Relaxed structures: SiO2

In SiO2, every Si atom was replaced by C or Ti. Each began in the structure of SiO2, and the atoms and the lattice relaxed within its symmetry.

CO2 (C2/c), relaxed in PBEsol:
{"group": "C2/c", "cell": {"a": 6.027, "b": 10.512, "c": 6.035, "beta": 119.86}, "sites": [["C", "8f", 0.0128, 0.165, 0.0436], ["C", "8f", 0.1487, 0.3893, 0.079], ["O", "4b", 0, 0.5, 0], ["O", "4e", 0, 0.1093, 0.25], ["O", "8f", 0.0342, 0.2922, 0.4705], ["O", "8f", 0.1739, 0.095, 0.6677], ["O", "8f", 0.2452, 0.3643, 0.9173]]}

TiO2 (C2/c), relaxed in PBEsol:
{"group": "C2/c", "cell": {"a": 8.025, "b": 13.991, "c": 8.0, "beta": 119.07}, "sites": [["O", "4d", 0.25, 0.25, 0.5], ["O", "4e", 0, 0.1322, 0.75], ["O", "8f", 0.0743, 0.3742, 0.0553], ["O", "8f", 0.2138, 0.036, 0.4771], ["O", "8f", 0.2369, 0.1433, 0.1767], ["Ti", "8f", 0.1819, 0.3592, 0.5699], ["Ti", "8f", 0.2152, 0.0928, 0.9591]]}
